Computed properties of Mg2PTe2 (P63/mmc)

This crystal was derived from Mg2SbTe2 (P63/mmc; itself made from Ni2SbTe2 by substitution) by replacing Sb by P.

How was it computed?
Structure relaxed by PBE+D3(BJ) in the program VASP.

Computing times, on virtual CPUs of a shared server
Method | k-points | One run
PBE+D3(BJ) (VASP) | 9×9×2 | 2.2 min on 1 CPU
One run is the wall time to compute the 10-atom cell from scratch, at fixed geometry with those k-points, plus any analysis of its bands, orbitals and charges, which differs between methods.

The cell's proportions changed by 28% as it relaxed. A machine-learned potential finds that this structure, once disturbed, distorts and gains at least 120 meV per atom. The density of states is a broadened average over interpolated bands, and can be 20% or more from the value at the Fermi level itself. In a related crystal, the density of states at E_F still moved on a denser k-mesh. The formation energy's elemental references include orthorhombic P.

Where are the atoms?
The crystal is hexagonal (P63/mmc). Its primitive cell in POSCAR format:
Mg2PTe2
1.0
3.8431 0 0
-1.9215 3.3282 0
0 0 18.0874
Mg P Te
4 2 4
Direct
0 0 0.1718
0 0 0.6718
0 0 0.8282
0 0 0.3282
0.3333 0.6667 0.25
0.6667 0.3333 0.75
0.3333 0.6667 0.5627
0.6667 0.3333 0.0627
0.6667 0.3333 0.4373
0.3333 0.6667 0.9373

What does the calculation predict?
Formation energy (eV/atom): PBE+D3(BJ) gives −0.274
Volume per atom (Å³): PBE+D3(BJ) gives 23.13
Density of states at E_F (states/eV per atom): PBE+D3(BJ) gives 0.67

It has no band gap in PBE+D3(BJ), and the states at the Fermi level are mainly Te p and P p.